Relaxed structures: MgCu2ZnO4

The Zn and Cu atoms of MgCu2ZnO4 were arranged in different patterns on the sites that they share. All patterns used one cell of 16 atoms with 6 of these sites, and the atoms and the lattice relaxed.

MgCu2ZnO4 (Pmm2), Pmm2 order with 100% unlike pairs, relaxed in r2SCAN (VASP):
{"group": "Pmm2", "cell": {"a": 3.743, "b": 4.051, "c": 5.697}, "sites": [["Cu", "1a", 0, 0, 0.196], ["Cu", "1c", 0.5, 0, 0.7026], ["Mg", "1b", 0, 0.5, 0.8271], ["O", "1a", 0, 0, 0.7843], ["O", "1b", 0, 0.5, 0.1827], ["O", "1c", 0.5, 0, 0.2799], ["O", "1d", 0.5, 0.5, 0.6921], ["Zn", "1d", 0.5, 0.5, 0.3354]]}

MgCu2ZnO4 (Pmm2), Pmm2 order with 100% unlike pairs, relaxed in PBEsol (VASP):
{"group": "Pmm2", "cell": {"a": 3.667, "b": 4.101, "c": 5.755}, "sites": [["Cu", "1a", 0, 0, 0.1862], ["Cu", "1c", 0.5, 0, 0.6915], ["Mg", "1b", 0, 0.5, 0.829], ["O", "1a", 0, 0, 0.7982], ["O", "1b", 0, 0.5, 0.1794], ["O", "1c", 0.5, 0, 0.294], ["O", "1d", 0.5, 0.5, 0.6857], ["Zn", "1d", 0.5, 0.5, 0.3361]]}

MgCu2ZnO4 (Pmm2), Pmm2 order with 67% unlike pairs, relaxed in r2SCAN (VASP):
{"group": "Pmm2", "cell": {"a": 3.759, "b": 4.066, "c": 5.63}, "sites": [["Cu", "1c", 0.5, 0, 0.702], ["Cu", "1d", 0.5, 0.5, 0.3065], ["Mg", "1b", 0, 0.5, 0.8191], ["O", "1a", 0, 0, 0.8036], ["O", "1b", 0, 0.5, 0.1859], ["O", "1c", 0.5, 0, 0.3034], ["O", "1d", 0.5, 0.5, 0.7017], ["Zn", "1a", 0, 0, 0.1778]]}

MgCu2ZnO4 (Pmm2), Pmm2 order with 67% unlike pairs, relaxed in PBEsol (VASP):
{"group": "Pmm2", "cell": {"a": 3.699, "b": 4.088, "c": 5.704}, "sites": [["Cu", "1a", 0, 0, 0.6933], ["Cu", "1b", 0, 0.5, 0.314], ["Mg", "1d", 0.5, 0.5, 0.822], ["O", "1a", 0, 0, 0.3106], ["O", "1b", 0, 0.5, 0.6925], ["O", "1c", 0.5, 0, 0.8092], ["O", "1d", 0.5, 0.5, 0.1841], ["Zn", "1c", 0.5, 0, 0.1742]]}

MgCu2ZnO4 (C2), spin-polarized, relaxed in PBEsol (VASP):
{"group": "C2", "cell": {"a": 7.354, "b": 11.522, "c": 5.509, "beta": 131.83}, "sites": [["Cu", "2a", 0, 0.4021, 0], ["Cu", "2b", 0, 0.8406, 0.5], ["Cu", "4c", 0.2472, 0.6535, 0.9928], ["Mg", "4c", 0.2458, 0.5873, 0.491], ["O", "2a", 0, 0.093, 0], ["O", "2a", 0, 0.6057, 0], ["O", "2b", 0, 0.159, 0.5], ["O", "2b", 0, 0.6532, 0.5], ["O", "4c", 0.2301, 0.4116, 0.4807], ["O", "4c", 0.2332, 0.8474, 0.9746], ["Zn", "2a", 0, 0.915, 0], ["Zn", "2b", 0, 0.3317, 0.5]]}

MgCu2ZnO4 (Pmm2), Pmm2 order with 33% unlike pairs, relaxed in r2SCAN (VASP):
{"group": "Pmm2", "cell": {"a": 3.676, "b": 4.067, "c": 5.833}, "sites": [["Cu", "1a", 0, 0, 0.1829], ["Cu", "1d", 0.5, 0.5, 0.3167], ["Mg", "1b", 0, 0.5, 0.8263], ["O", "1a", 0, 0, 0.8228], ["O", "1b", 0, 0.5, 0.1809], ["O", "1c", 0.5, 0, 0.314], ["O", "1d", 0.5, 0.5, 0.6812], ["Zn", "1c", 0.5, 0, 0.6752]]}

MgCu2ZnO4 (Pmm2), Pmm2 order with 33% unlike pairs, relaxed in PBEsol (VASP):
{"group": "Pmm2", "cell": {"a": 3.655, "b": 4.095, "c": 5.8}, "sites": [["Cu", "1b", 0, 0.5, 0.3164], ["Cu", "1c", 0.5, 0, 0.1835], ["Mg", "1d", 0.5, 0.5, 0.8276], ["O", "1a", 0, 0, 0.311], ["O", "1b", 0, 0.5, 0.6792], ["O", "1c", 0.5, 0, 0.8241], ["O", "1d", 0.5, 0.5, 0.1853], ["Zn", "1a", 0, 0, 0.6729]]}
